Relaxed structures from a DFT study of interstitial B in InAs (F-43m)

They can include metastable forms and reference structures, such as a clean host or a free molecule. Learned potentials proposed many of the starting structures, and made any amorphous part.

A periodic cell (As27BIn27, net moment 1 μB), relaxed in HSE06:
55
Lattice="9.1235 0 -9.1235 0 9.1235 -9.1235 9.1235 9.1235 0" pbc="T T T"
As 10.637 10.66 -16.755
As 13.715 13.691 -16.755
As 16.759 16.723 -16.771
As 13.675 16.759 -13.779
As 10.641 7.636 -13.714
As 7.598 10.668 -13.724
As 13.677 10.654 -13.707
As 10.632 13.704 -13.711
As 16.692 13.737 -13.715
In 9.12 9.162 -12.194
In 12.154 12.183 -12.191
In 15.159 15.265 -12.201
In 3.151 9.081 -12.113
In 8.924 3.34 -11.885
As 7.587 7.63 -10.687
As 13.742 7.614 -10.722
As 4.602 10.697 -10.664
As 10.64 10.663 -10.665
As 7.632 13.724 -10.693
As 13.66 13.715 -10.676
As 10.719 4.674 -10.612
As 10.708 16.674 -10.593
As 16.594 10.7 -10.541
In 12.207 9.12 -9.213
In 5.966 3.105 -9.058
In 9.092 6.124 -9.143
In 6.077 9.136 -9.136
In 9.123 12.207 -9.148
In 12.157 15.144 -9.059
As 10.705 7.571 -7.712
As 7.587 4.589 -7.626
As 4.567 7.602 -7.619
As 13.652 10.633 -7.626
As 7.604 10.667 -7.642
As 10.66 13.621 -7.551
In 15.243 9.15 -6.156
In 9.265 9.179 -6.245
In 9.116 3.07 -6.12
In 0.028 6.094 -6.106
In 6.088 6.101 -6.07
In 12.153 6.063 -6.128
In 3.048 9.14 -6.123
In 6.084 12.156 -6.095
In 12.108 12.01 -6.035
B 10.793 10.532 -5.003
As 7.659 7.662 -4.674
As 4.524 4.533 -4.637
As 9.803 10.048 -3.446
In 6.098 3.105 -3.089
In 3.083 6.123 -3.12
In 9.14 6.162 -3.081
In 6.139 9.154 -3.111
In 9.14 9.145 -0.054
In 3.046 3.047 -0.011
In 6.099 6.096 -0.039

A periodic cell (As27BIn27, charge -2, net moment 1 μB), relaxed in HSE06:
55
Lattice="9.1235 0 -9.1235 0 9.1235 -9.1235 9.1235 9.1235 0" pbc="T T T"
In 9.322 9.517 -18.034
As 13.63 13.674 -16.867
As 16.806 16.863 -16.767
B 10.685 10.826 -16.683
As 11.176 12.748 -16.188
In 11.952 9.38 -15.421
In 15.12 12.2 -15.271
In 9.103 6.144 -15.205
In 8.835 11.737 -15.229
In 15.197 18.206 -15.18
In 12.273 15.27 -15.091
As 13.62 10.656 -13.75
As 10.665 7.682 -13.744
As 10.495 13.674 -13.739
As 16.694 13.688 -13.745
As 13.8 16.676 -13.565
As 7.502 10.452 -13.437
In 12.095 12.2 -12.255
In 15.17 9.206 -12.193
In 18.212 12.185 -12.211
In 12.188 18.205 -12.163
In 6.23 6.064 -12.015
In 9.125 8.921 -11.999
As 10.784 4.444 -10.762
As 13.69 7.629 -10.676
As 4.819 10.448 -10.745
As 10.639 10.636 -10.658
As 13.617 13.692 -10.681
As 16.725 10.672 -10.638
As 7.642 13.734 -10.606
As 10.595 16.866 -10.557
As 7.898 7.263 -10.354
In 3.039 11.729 -9.393
In 15.149 12.19 -9.16
In 3.037 6.147 -9.143
In 15.263 6.167 -9.118
In 6.255 8.917 -9.12
In 12.156 9.117 -9.132
In 9.139 12.152 -9.108
In 9.56 5.505 -8.694
As 4.504 7.684 -7.583
As 7.592 10.635 -7.605
As 13.682 10.617 -7.594
As 10.641 13.72 -7.604
As 7.479 4.46 -7.478
As 10.705 7.588 -7.54
In 6.012 6.139 -6.09
In 9.115 9.116 -6.087
In 12.148 12.156 -6.095
As 4.549 4.564 -4.574
As 7.565 7.633 -4.555
As 10.653 10.615 -4.559
In 3.032 6.136 -3.107
In 6.107 3.123 -3.019
In 9.123 6.172 -2.984

A periodic cell (As27BIn27, charge +3), relaxed in DD-RSH-CAM:
55
Lattice="9.1235 0 -9.1235 0 9.1235 -9.1235 9.1235 9.1235 0" pbc="T T T"
As 13.731 13.603 -16.815
As 10.687 10.665 -16.701
As 16.687 16.662 -16.69
In 15.163 12.151 -15.173
As 16.82 13.593 -13.751
As 10.649 7.559 -13.689
As 13.699 10.541 -13.71
As 7.662 10.693 -13.627
As 13.533 16.43 -13.536
As 10.97 13.842 -13.443
B 12.665 14.805 -12.655
In 6.399 6.058 -12.185
In 9.139 9.057 -12.183
In 2.969 9.124 -12.075
In 12.115 11.807 -12.111
In 9.137 15.284 -12.081
As 13.447 13.837 -10.977
As 10.663 4.533 -10.671
As 13.685 7.559 -10.654
As 4.594 10.61 -10.681
As 16.69 10.667 -10.703
As 7.647 13.668 -10.662
As 7.62 7.647 -10.581
As 10.55 10.53 -10.545
As 10.526 16.849 -10.522
In 9.179 6.075 -9.183
In 6.179 3.04 -9.092
In 2.967 6.165 -9.13
In 12.196 9.063 -9.136
In 6.063 9.156 -9.08
In 9.089 12.163 -9.082
In 8.991 0.115 -9.004
As 13.645 10.683 -7.652
As 7.616 4.669 -7.603
As 4.562 7.585 -7.626
As 10.577 7.654 -7.634
As 7.574 10.656 -7.569
As 10.675 13.662 -7.646
In 12.174 6.075 -6.393
In 6.236 0.183 -6.215
In 9.116 3.05 -6.157
In 3.043 3.071 -6.07
In 0.062 6.051 -6.109
In 6.057 6.127 -6.051
In 3.025 9.057 -6.094
In 9.089 9.156 -6.056
As 4.578 4.558 -4.574
As 7.635 7.582 -4.558
As 10.696 10.603 -4.59
In 0.074 2.994 -3.06
In 3.054 6.053 -3.057
In 6.073 3.079 -3.03
In 6.087 9.055 -3.038
In 3.049 2.998 -0.07
In 6.1 6.054 -0.056

A periodic cell (As27BIn27, charge +2, net moment 1 μB), relaxed in DD-RSH-CAM:
55
Lattice="9.1235 0 -9.1235 0 9.1235 -9.1235 9.1235 9.1235 0" pbc="T T T"
As 16.699 16.765 -16.786
As 10.648 10.637 -16.728
As 13.69 13.649 -16.745
In 9.083 6.165 -15.23
In 9.132 12.129 -15.201
In 12.163 15.131 -15.212
In 6.13 9.016 -15.107
As 16.729 13.671 -13.767
As 10.649 7.596 -13.697
As 7.613 10.616 -13.677
As 13.676 10.634 -13.699
As 10.633 13.648 -13.682
As 13.702 16.603 -13.68
In 9.114 3.149 -12.173
In 9.118 9.075 -12.162
In 15.208 9.176 -12.162
In 12.151 12.126 -12.181
In 15.237 15.116 -12.15
In 9.13 15.172 -12.18
In 12.181 6.164 -12.124
In 3.142 9.013 -12.134
In 6.118 12.102 -12.132
As 10.707 4.547 -10.66
As 7.6 7.547 -10.653
As 10.633 10.614 -10.655
As 16.726 10.708 -10.659
As 13.617 13.678 -10.655
As 10.588 16.763 -10.686
As 13.736 7.638 -10.614
As 4.569 10.612 -10.645
As 7.603 13.683 -10.646
In 6.096 3.159 -9.154
In 9.095 5.989 -9.162
In 3.023 6.165 -9.178
In 12.058 9.011 -9.168
In 9.09 12.101 -9.16
In 9.116 0.057 -9.141
In 6.081 9.069 -9.14
In 3.052 12.128 -9.122
In 6.076 15.174 -9.116
As 10.524 13.791 -7.732
As 10.62 7.474 -7.628
As 4.549 7.595 -7.604
As 7.587 10.611 -7.627
As 7.595 4.549 -7.546
As 13.537 10.534 -7.457
In 9.064 9.005 -6.197
In 3.04 3.585 -6.085
In 6.12 6.16 -6.076
In 3.037 9.121 -6.089
B 12.175 10.166 -6.096
In 6.067 12.125 -6.106
As 10.794 10.517 -4.742
As 7.624 7.634 -4.515
As 4.682 4.667 -4.443

A periodic cell (As27BIn27, charge +1), relaxed in DD-RSH-CAM:
55
Lattice="9.1235 0 -9.1235 0 9.1235 -9.1235 9.1235 9.1235 0" pbc="T T T"
As 13.691 13.714 -16.752
As 16.751 16.734 -16.758
As 10.635 10.658 -16.735
In 15.176 12.172 -15.22
As 16.691 13.749 -13.754
As 13.703 16.756 -13.766
As 10.652 7.64 -13.702
As 7.613 10.673 -13.7
As 13.68 10.656 -13.698
As 10.642 13.697 -13.699
In 6.068 6.137 -12.188
In 9.132 9.158 -12.184
In 12.174 12.192 -12.183
In 3.182 9.028 -12.075
In 8.9 3.304 -11.963
As 7.609 7.633 -10.672
As 13.699 7.611 -10.677
As 4.578 10.701 -10.65
As 10.649 10.675 -10.671
As 7.607 13.706 -10.668
As 13.697 13.71 -10.675
As 10.687 4.624 -10.625
As 16.658 10.658 -10.595
As 10.673 16.673 -10.615
In 12.196 9.168 -9.184
In 9.142 12.203 -9.155
In 6.049 3.086 -9.104
In 12.155 3.05 -9.108
In 3.06 6.05 -9.104
In 9.122 6.137 -9.124
In 6.082 9.132 -9.145
As 7.612 4.588 -7.626
As 4.56 7.619 -7.625
As 10.701 7.633 -7.638
As 13.715 10.643 -7.641
As 7.59 10.695 -7.641
As 10.655 13.678 -7.6
In 9.014 9.027 -6.234
In 12.205 12.138 -6.16
In 6.137 0.039 -6.126
In 9.121 3.068 -6.102
In 6.028 6.046 -6.12
In 0.043 6.121 -6.108
In 12.155 6.077 -6.093
In 3.05 9.146 -6.108
B 10.933 10.779 -4.912
As 4.524 4.543 -4.595
As 7.542 7.546 -4.614
As 9.804 9.929 -3.73
In 6.093 3.082 -3.079
In 3.055 6.117 -3.089
In 9.126 6.103 -3.068
In 6.085 9.131 -3.083
In 0.027 0.01 -0.022
In 6.096 6.105 -0.025

A periodic cell (As27BIn27, net moment 1 μB), relaxed in DD-RSH-CAM:
55
Lattice="9.1235 0 -9.1235 0 9.1235 -9.1235 9.1235 9.1235 0" pbc="T T T"
As 13.708 13.698 -16.777
As 16.764 16.74 -16.795
As 10.651 10.664 -16.749
As 16.68 13.763 -13.769
As 13.717 16.743 -13.777
As 10.651 7.627 -13.716
As 7.604 10.672 -13.718
As 13.687 10.662 -13.712
As 10.648 13.727 -13.712
In 6.061 6.134 -12.172
In 9.14 9.168 -12.201
In 12.156 12.187 -12.202
In 9.071 3.307 -12.126
As 7.616 7.634 -10.683
As 13.727 7.619 -10.706
As 4.603 10.679 -10.675
As 10.651 10.672 -10.664
As 7.64 13.728 -10.702
As 13.674 13.699 -10.675
As 10.764 16.749 -10.68
As 10.708 4.647 -10.626
As 16.66 10.72 -10.606
In 12.205 9.132 -9.194
In 9.105 6.128 -9.126
In 6.077 9.114 -9.14
In 9.13 12.219 -9.149
In 12.15 15.156 -9.103
In 5.978 3.1 -9.05
As 10.694 7.621 -7.66
As 7.608 10.667 -7.657
As 7.603 4.577 -7.617
As 4.56 7.587 -7.626
As 13.625 10.645 -7.572
As 10.683 13.611 -7.546
In 6.135 0.018 -6.153
In 9.294 9.29 -6.171
In 9.138 3.07 -6.1
In 0.039 6.11 -6.143
In 6.063 6.065 -6.081
In 12.178 6.081 -6.134
In 3.059 9.135 -6.12
In 6.079 12.155 -6.127
In 12.005 11.94 -5.93
As 7.638 7.647 -4.694
As 4.497 4.503 -4.636
B 10.688 10.552 -4.637
As 9.488 9.766 -3.294
In 3.141 0.149 -3.212
In 6.094 3.105 -3.08
In 3.087 6.111 -3.108
In 9.142 6.172 -3.077
In 6.123 9.137 -3.111
In 0.051 0.017 -0.056
In 6.107 6.097 -0.051
In 3.058 3.035 -0.025

A periodic cell (As27BIn27, charge -1), relaxed in DD-RSH-CAM:
55
Lattice="9.1235 0 -9.1235 0 9.1235 -9.1235 9.1235 9.1235 0" pbc="T T T"
In 9.322 9.525 -18.041
As 13.644 13.686 -16.832
As 16.821 16.846 -16.787
B 10.702 10.84 -16.664
As 11.211 12.781 -16.157
In 11.96 9.363 -15.408
In 9.106 6.135 -15.209
In 8.857 11.836 -15.235
In 15.127 12.185 -15.247
In 15.207 18.209 -15.219
In 12.293 15.319 -15.069
As 10.675 7.662 -13.747
As 13.623 10.634 -13.745
As 10.528 13.687 -13.724
As 16.685 13.701 -13.743
As 7.552 10.449 -13.497
As 13.827 16.725 -13.542
In 15.167 9.172 -12.198
In 12.118 12.187 -12.245
In 18.18 12.163 -12.227
In 12.153 18.206 -12.155
In 6.105 12.198 -12.141
In 6.237 6.074 -12.009
In 9.154 8.923 -12.009
As 10.736 4.45 -10.778
As 13.68 7.61 -10.677
As 4.756 10.445 -10.691
As 10.643 10.64 -10.661
As 13.62 13.705 -10.688
As 16.717 10.643 -10.649
As 7.634 13.701 -10.609
As 10.58 16.847 -10.546
As 7.892 7.298 -10.357
In 3.023 11.831 -9.381
In 15.138 12.168 -9.194
In 3.035 6.136 -9.138
In 15.265 6.161 -9.138
In 6.242 8.918 -9.089
In 12.155 9.113 -9.14
In 9.144 12.145 -9.1
In 9.542 5.555 -8.714
As 4.499 7.663 -7.57
As 7.587 10.638 -7.599
As 13.68 10.619 -7.607
As 10.641 13.714 -7.604
As 7.47 4.461 -7.523
As 10.709 7.597 -7.535
In 6.011 6.114 -6.081
In 9.105 9.112 -6.086
In 12.142 12.147 -6.102
As 4.556 4.527 -4.571
As 7.565 7.612 -4.562
As 10.643 10.615 -4.562
In 3.045 6.113 -3.115
In 9.102 6.163 -2.978

A periodic cell (As27BIn27, charge -3), relaxed in DD-RSH-CAM:
55
Lattice="9.1235 0 -9.1235 0 9.1235 -9.1235 9.1235 9.1235 0" pbc="T T T"
In 15.258 15.24 -18.154
In 9.413 9.59 -17.789
B 11.116 10.633 -16.773
As 13.762 13.604 -16.831
As 16.812 16.86 -16.742
As 11.005 12.01 -15.354
In 11.856 14.679 -15.327
In 9.116 6.108 -15.225
As 13.504 16.486 -13.906
As 10.739 7.632 -13.8
As 13.812 10.448 -13.808
As 7.51 10.606 -13.694
As 16.75 13.615 -13.749
As 10.463 14.16 -13.101
In 11.915 11.937 -12.696
In 9.116 9.05 -12.267
In 15.089 15.101 -12.294
In 12.175 18.089 -12.269
In 12.132 6.092 -12.158
In 9.128 3.034 -12.124
In 15.273 9.178 -12.117
As 13.5 13.489 -10.917
As 7.619 7.423 -10.799
As 4.637 10.508 -10.802
As 10.638 10.577 -10.764
As 13.737 7.579 -10.652
As 10.748 4.46 -10.599
As 7.553 13.708 -10.612
As 16.813 10.622 -10.518
As 10.662 17.031 -10.376
In 6.163 8.997 -9.267
In 12.154 15.118 -9.327
In 9.117 5.975 -9.154
In 12.138 9.058 -9.173
In 9.156 12.136 -9.221
In 15.107 12.19 -9.247
In 3.139 11.851 -9.139
As 4.628 7.451 -7.784
As 7.663 10.541 -7.716
As 13.648 10.617 -7.657
As 10.631 13.688 -7.67
As 7.493 4.545 -7.623
As 10.645 7.482 -7.626
In 3.108 9.1 -6.434
In 6.131 12.068 -6.176
In 6.043 6.095 -6.1
In 15.102 9.031 -6.089
In 9.149 9.052 -6.106
In 12.128 12.142 -6.129
In 8.733 3.633 -5.476
As 4.519 4.554 -4.586
As 10.637 10.606 -4.571
As 7.572 7.618 -4.549
In 6.062 3.041 -3.063
In 8.947 6.516 -2.599

A periodic cell (As27BIn27, charge -2, net moment 1 μB), relaxed in DD-RSH-CAM:
55
Lattice="9.1235 0 -9.1235 0 9.1235 -9.1235 9.1235 9.1235 0" pbc="T T T"
In 9.321 9.521 -18.034
As 13.623 13.673 -16.877
As 16.81 16.868 -16.769
B 10.685 10.831 -16.683
As 11.179 12.749 -16.185
In 11.952 9.382 -15.421
In 15.114 12.202 -15.275
In 9.102 6.146 -15.206
In 8.83 11.731 -15.229
In 15.197 18.205 -15.179
In 12.273 15.269 -15.09
As 13.62 10.654 -13.751
As 10.665 7.688 -13.747
As 10.484 13.673 -13.747
As 16.689 13.689 -13.748
As 13.806 16.673 -13.559
As 7.501 10.447 -13.427
In 12.091 12.203 -12.261
In 15.17 9.206 -12.193
In 18.21 12.187 -12.212
In 12.188 18.205 -12.163
In 6.238 6.065 -12.007
In 9.124 8.913 -11.992
As 10.787 4.444 -10.765
As 13.69 7.628 -10.675
As 4.829 10.442 -10.747
As 10.638 10.637 -10.662
As 13.614 13.693 -10.685
As 16.725 10.671 -10.638
As 7.645 13.736 -10.603
As 10.592 16.871 -10.553
As 7.913 7.248 -10.338
In 3.041 11.724 -9.398
In 15.147 12.192 -9.162
In 3.037 6.148 -9.144
In 15.264 6.169 -9.116
In 6.263 8.909 -9.12
In 12.155 9.117 -9.134
In 9.14 12.151 -9.107
In 9.565 5.498 -8.689
As 4.501 7.69 -7.584
As 7.588 10.637 -7.605
As 13.683 10.617 -7.595
As 10.641 13.722 -7.604
As 7.476 4.462 -7.475
As 10.704 7.588 -7.541
In 6.009 6.143 -6.09
In 9.113 9.116 -6.088
In 12.147 12.155 -6.096
As 4.546 4.566 -4.575
As 7.565 7.632 -4.554
As 10.652 10.615 -4.558
In 3.031 6.14 -3.109
In 6.107 3.128 -3.019
In 9.126 6.175 -2.983

A periodic cell (As27BIn27, charge +3), relaxed in DD-RSH-CAM:
55
Lattice="9.1235 0 -9.1235 0 9.1235 -9.1235 9.1235 9.1235 0" pbc="T T T"
In 9.144 9.14 -18.192
In 12.176 12.157 -18.187
As 16.759 16.674 -16.765
As 10.654 10.643 -16.699
As 13.687 13.705 -16.712
In 6.368 9.13 -15.179
In 12.165 9.117 -15.195
In 9.172 12.165 -15.178
As 13.437 17.013 -13.888
As 16.71 13.703 -13.775
As 10.662 7.608 -13.671
As 13.676 10.638 -13.697
As 10.651 13.711 -13.67
As 7.677 10.69 -13.597
In 12.154 12.139 -12.205
In 9.06 3.175 -12.113
In 6.157 6.084 -12.143
In 12.193 6.153 -12.131
In 9.195 9.128 -12.132
In 6.09 12.157 -12.12
In 3.012 9.089 -11.85
As 10.715 4.534 -10.665
As 7.587 7.654 -10.659
As 16.76 10.604 -10.68
As 13.618 13.735 -10.709
As 13.711 7.649 -10.609
As 4.606 10.668 -10.567
As 10.672 10.672 -10.617
As 7.597 13.694 -10.625
As 10.569 16.645 -10.556
In 6.223 3.219 -9.311
In 9.028 5.97 -9.219
In 3.061 6.107 -9.066
In 15.182 6.073 -9.129
In 6.096 9.123 -9.059
In 12.089 9.057 -9.127
In 9.1 12.149 -9.138
As 10.523 7.495 -7.721
As 4.574 7.606 -7.575
As 7.624 10.656 -7.584
As 10.605 13.696 -7.649
As 7.576 4.523 -7.542
As 13.526 10.454 -7.3
In 12.073 6.066 -6.167
In 9.113 9.055 -6.153
In 0.055 6.121 -6.087
In 6.106 6.136 -6.055
In 6.048 12.136 -6.102
In 3.071 3.339 -6.04
B 12.593 9.602 -5.678
As 10.935 10.434 -4.715
As 4.646 4.642 -4.465
As 7.634 7.629 -4.541
In 6.062 9.131 -3.071
In 9.1 6.065 -3.044

A periodic cell (As27BIn27, charge +3), relaxed in HSE06:
55
Lattice="9.1235 0 -9.1235 0 9.1235 -9.1235 9.1235 9.1235 0" pbc="T T T"
As 13.731 13.606 -16.809
As 10.69 10.662 -16.705
As 16.695 16.665 -16.697
In 15.174 12.145 -15.181
As 10.652 7.561 -13.691
As 13.703 10.547 -13.711
As 16.811 13.599 -13.747
As 7.662 10.693 -13.625
As 13.518 16.423 -13.522
As 10.955 13.847 -13.436
B 12.646 14.806 -12.638
In 6.384 6.056 -12.182
In 9.144 9.056 -12.184
In 2.965 9.133 -12.076
In 12.119 11.819 -12.119
In 9.126 15.286 -12.077
As 13.439 13.841 -10.966
As 10.664 4.535 -10.671
As 13.689 7.561 -10.656
As 4.592 10.615 -10.678
As 16.698 10.664 -10.704
As 7.641 13.667 -10.658
As 7.623 7.642 -10.588
As 10.557 10.535 -10.555
As 10.534 16.842 -10.532
In 9.181 6.075 -9.183
In 6.197 3.019 -9.077
In 2.961 6.166 -9.122
In 6.063 9.149 -9.088
In 12.193 9.061 -9.141
In 9.095 12.163 -9.087
In 9.008 0.105 -9.018
As 13.639 10.684 -7.651
As 7.617 4.669 -7.602
As 4.563 7.585 -7.625
As 10.584 7.647 -7.633
As 7.581 10.65 -7.579
As 10.672 13.664 -7.639
In 12.173 6.069 -6.38
In 6.257 0.2 -6.239
In 9.107 3.033 -6.17
In 3.042 3.075 -6.064
In 0.057 6.052 -6.103
In 3.031 9.06 -6.092
In 9.094 9.15 -6.059
In 6.055 6.123 -6.048
As 4.576 4.561 -4.57
As 7.632 7.585 -4.559
As 10.688 10.608 -4.59
In 0.07 3.002 -3.061
In 3.053 6.056 -3.055
In 6.071 3.079 -3.03
In 6.086 9.058 -3.04
In 3.051 3.005 -0.067
In 6.096 6.054 -0.052

A periodic cell (As27BIn27, charge +2, atomic moments summing to 0.5 μB), relaxed in HSE06:
55
Lattice="9.1235 0 -9.1235 0 9.1235 -9.1235 9.1235 9.1235 0" pbc="T T T"
As 16.699 16.762 -16.784
As 10.648 10.637 -16.728
As 13.691 13.649 -16.743
In 9.083 6.164 -15.228
In 9.132 12.13 -15.198
In 12.163 15.131 -15.212
In 6.131 9.012 -15.106
As 16.725 13.673 -13.766
As 10.65 7.597 -13.697
As 7.61 10.616 -13.677
As 13.677 10.635 -13.697
As 10.633 13.65 -13.681
As 13.7 16.604 -13.682
In 9.105 3.158 -12.164
In 9.119 9.077 -12.163
In 15.207 9.172 -12.164
In 12.149 12.126 -12.18
In 15.235 15.122 -12.153
In 9.128 15.174 -12.179
In 12.178 6.161 -12.125
In 3.144 9.01 -12.133
In 6.117 12.105 -12.133
As 10.707 4.548 -10.654
As 7.599 7.55 -10.655
As 10.63 10.615 -10.652
As 16.725 10.701 -10.658
As 13.619 13.679 -10.66
As 10.591 16.76 -10.683
As 13.732 7.634 -10.617
As 4.57 10.611 -10.648
As 7.602 13.683 -10.647
In 6.103 3.168 -9.161
In 9.095 5.995 -9.164
In 3.026 6.162 -9.178
In 12.056 9.007 -9.17
In 9.091 12.106 -9.157
In 9.117 0.055 -9.138
In 6.081 9.07 -9.139
In 3.055 12.127 -9.122
In 6.075 15.174 -9.117
As 10.529 13.793 -7.727
As 10.621 7.474 -7.628
As 4.549 7.595 -7.605
As 7.589 10.61 -7.629
As 7.601 4.551 -7.547
As 13.538 10.529 -7.458
In 9.064 9.002 -6.2
In 3.041 3.584 -6.085
In 6.119 6.157 -6.08
In 3.038 9.123 -6.088
B 12.175 10.17 -6.096
In 6.069 12.124 -6.106
As 10.794 10.513 -4.74
As 7.622 7.631 -4.521
As 4.679 4.666 -4.448

A periodic cell (As27BIn27, charge +1), relaxed in HSE06:
55
Lattice="9.1235 0 -9.1235 0 9.1235 -9.1235 9.1235 9.1235 0" pbc="T T T"
As 13.69 13.713 -16.751
As 16.75 16.731 -16.757
As 10.636 10.658 -16.735
In 15.178 12.173 -15.219
As 13.704 16.754 -13.762
As 10.652 7.639 -13.701
As 7.614 10.674 -13.7
As 13.68 10.657 -13.7
As 10.643 13.699 -13.702
As 16.691 13.749 -13.749
In 6.068 6.136 -12.184
In 9.132 9.158 -12.183
In 12.173 12.192 -12.184
In 3.183 9.024 -12.072
In 8.896 3.304 -11.959
As 7.609 7.633 -10.671
As 13.696 7.612 -10.678
As 10.65 10.675 -10.67
As 7.607 13.703 -10.667
As 13.694 13.709 -10.674
As 10.683 4.624 -10.624
As 4.576 10.697 -10.649
As 16.66 10.658 -10.595
As 10.671 16.674 -10.615
In 12.195 9.168 -9.182
In 9.142 12.201 -9.153
In 6.05 3.086 -9.108
In 12.155 3.052 -9.109
In 3.059 6.053 -9.107
In 9.12 6.135 -9.123
In 6.081 9.129 -9.144
As 7.61 4.586 -7.627
As 4.561 7.616 -7.624
As 10.696 7.634 -7.639
As 13.717 10.646 -7.644
As 7.588 10.692 -7.64
As 10.657 13.68 -7.603
In 9.011 9.025 -6.235
In 12.209 12.143 -6.165
In 6.136 0.04 -6.126
In 9.122 3.07 -6.102
In 6.032 6.049 -6.118
In 0.044 6.119 -6.107
In 12.155 6.081 -6.094
In 3.05 9.145 -6.108
B 10.941 10.784 -4.92
As 4.527 4.544 -4.597
As 7.543 7.549 -4.611
As 9.813 9.935 -3.739
In 6.092 3.08 -3.079
In 3.054 6.115 -3.089
In 9.125 6.101 -3.067
In 6.083 9.132 -3.082
In 0.027 0.009 -0.018
In 6.094 6.105 -0.026

A periodic cell (As27BIn27, atomic moments summing to 0.5 μB), relaxed in HSE06:
55
Lattice="9.1235 0 -9.1235 0 9.1235 -9.1235 9.1235 9.1235 0" pbc="T T T"
As 13.717 13.688 -16.755
As 16.752 16.725 -16.762
As 10.633 10.662 -16.748
As 13.673 16.764 -13.769
As 10.644 7.636 -13.716
As 7.603 10.669 -13.719
As 13.675 10.657 -13.705
As 10.64 13.708 -13.712
As 16.691 13.738 -13.715
In 9.124 9.158 -12.191
In 12.157 12.187 -12.188
In 15.159 15.262 -12.197
In 3.14 9.086 -12.11
In 8.925 3.334 -11.89
As 7.586 7.629 -10.684
As 13.746 7.615 -10.726
As 4.595 10.699 -10.666
As 10.647 10.662 -10.669
As 7.628 13.724 -10.692
As 13.665 13.715 -10.67
As 10.719 4.67 -10.614
As 10.699 16.668 -10.594
As 16.602 10.693 -10.541
In 12.214 9.123 -9.216
In 9.127 12.206 -9.153
In 5.977 3.098 -9.061
In 9.093 6.123 -9.143
In 6.076 9.136 -9.139
In 12.157 15.145 -9.061
As 10.711 7.571 -7.714
As 7.586 4.592 -7.625
As 4.569 7.601 -7.621
As 13.654 10.635 -7.623
As 7.606 10.668 -7.648
As 10.658 13.623 -7.553
In 9.272 9.184 -6.248
In 6.118 0.031 -6.148
In 9.117 3.077 -6.114
In 0.028 6.093 -6.105
In 6.09 6.103 -6.068
In 12.162 6.066 -6.13
In 3.051 9.14 -6.124
In 6.087 12.153 -6.096
In 12.099 12.004 -6.032
B 10.761 10.53 -5.024
As 7.664 7.663 -4.673
As 4.521 4.531 -4.637
As 9.795 10.048 -3.455
In 6.096 3.105 -3.09
In 3.084 6.122 -3.119
In 9.135 6.156 -3.084
In 6.144 9.157 -3.114
In 3.042 3.046 -0.006
In 6.098 6.099 -0.039
In 9.138 9.142 -0.044

A periodic cell (As27BIn27, charge -1), relaxed in HSE06:
55
Lattice="9.1235 0 -9.1235 0 9.1235 -9.1235 9.1235 9.1235 0" pbc="T T T"
In 9.322 9.519 -18.041
As 13.65 13.686 -16.821
As 16.816 16.84 -16.782
B 10.702 10.833 -16.664
As 11.207 12.779 -16.161
In 11.962 9.359 -15.406
In 9.108 6.134 -15.207
In 8.861 11.841 -15.237
In 15.133 12.185 -15.242
In 15.206 18.209 -15.219
In 12.289 15.32 -15.071
As 10.676 7.656 -13.74
As 13.625 10.639 -13.743
As 10.538 13.687 -13.718
As 16.692 13.699 -13.739
As 7.554 10.457 -13.51
As 13.82 16.727 -13.549
In 15.167 9.175 -12.199
In 12.122 12.186 -12.238
In 12.152 18.206 -12.156
In 6.105 12.193 -12.142
In 6.228 6.074 -12.017
In 9.155 8.934 -12.017
As 10.735 4.449 -10.774
As 13.681 7.613 -10.679
As 4.744 10.452 -10.69
As 10.645 10.639 -10.656
As 13.625 13.703 -10.682
As 16.717 10.645 -10.649
As 7.631 13.701 -10.613
As 10.584 16.841 -10.55
As 7.875 7.316 -10.375
In 3.021 11.836 -9.377
In 15.138 12.164 -9.189
In 3.036 6.134 -9.135
In 15.262 6.16 -9.14
In 6.235 8.929 -9.088
In 12.156 9.112 -9.139
In 9.142 12.146 -9.102
In 9.534 5.563 -8.722
As 4.505 7.657 -7.569
As 7.59 10.639 -7.597
As 13.678 10.617 -7.604
As 10.64 13.71 -7.603
As 7.474 4.458 -7.526
As 10.708 7.594 -7.537
In 6.015 6.109 -6.079
In 9.107 9.111 -6.087
In 12.142 12.147 -6.101
As 4.558 4.526 -4.57
As 7.565 7.614 -4.563
As 10.644 10.613 -4.564
In 3.048 6.108 -3.11
In 9.061 12.16 -3.102
In 9.101 6.162 -2.98

A periodic cell (As27BIn27, charge -3), relaxed in HSE06:
55
Lattice="9.1235 0 -9.1235 0 9.1235 -9.1235 9.1235 9.1235 0" pbc="T T T"
In 15.256 15.239 -18.154
In 9.419 9.581 -17.798
B 11.116 10.629 -16.776
As 13.764 13.603 -16.829
As 16.808 16.857 -16.738
As 11.007 12.008 -15.356
In 11.858 14.682 -15.331
In 18.241 15.229 -15.227
As 13.51 16.494 -13.895
As 10.737 7.625 -13.798
As 13.814 10.454 -13.805
As 16.752 13.615 -13.751
As 7.506 10.609 -13.683
As 10.456 14.149 -13.118
In 11.914 11.939 -12.694
In 9.116 9.048 -12.268
In 15.095 15.102 -12.292
In 12.178 18.098 -12.262
In 12.135 6.09 -12.16
In 9.129 3.033 -12.128
In 15.27 9.179 -12.118
As 13.507 13.499 -10.907
As 7.617 7.43 -10.795
As 4.638 10.516 -10.795
As 10.635 10.573 -10.764
As 13.735 7.579 -10.652
As 10.746 4.46 -10.606
As 7.554 13.709 -10.607
As 16.811 10.626 -10.521
As 10.661 17.014 -10.39
In 6.158 8.999 -9.264
In 12.157 15.122 -9.317
In 9.116 5.975 -9.159
In 12.137 9.058 -9.173
In 9.155 12.133 -9.22
In 15.11 12.191 -9.242
In 3.135 11.853 -9.136
As 4.628 7.458 -7.775
As 7.66 10.54 -7.716
As 13.646 10.616 -7.656
As 10.632 13.683 -7.671
As 7.491 4.554 -7.62
As 10.639 7.482 -7.631
In 3.106 9.104 -6.43
In 6.132 12.069 -6.175
In 6.041 6.099 -6.098
In 15.104 9.035 -6.087
In 9.147 9.053 -6.108
In 12.128 12.141 -6.128
In 8.738 3.618 -5.491
As 4.521 4.553 -4.587
As 10.638 10.604 -4.573
As 7.57 7.622 -4.548
In 6.061 3.044 -3.058
In 8.951 6.501 -2.615
